Relaxed structures: B2NP

In B2NP, every B atom was replaced by Al or Ga. Each began in the structure of B2NP, and the atoms and the lattice relaxed within its symmetry.

B2NP (P-6m2), unstable to distortion according to a learned potential, relaxed in PBE+D3(BJ) (VASP):
{"group": "P-6m2", "cell": {"a": 2.913, "c": 6.543}, "sites": [["B", "1c", "1/3", "2/3", 0], ["B", "1f", "2/3", "1/3", 0.5], ["N", "1b", 0, 0, 0.5], ["P", "1e", "2/3", "1/3", 0]]}

Ga2NP (P-6m2), unstable to distortion according to a learned potential, relaxed in PBE+D3(BJ) (VASP):
{"group": "P-6m2", "cell": {"a": 3.655, "c": 5.981}, "sites": [["Ga", "1c", "1/3", "2/3", 0], ["Ga", "1f", "2/3", "1/3", 0.5], ["N", "1b", 0, 0, 0.5], ["P", "1e", "2/3", "1/3", 0]]}
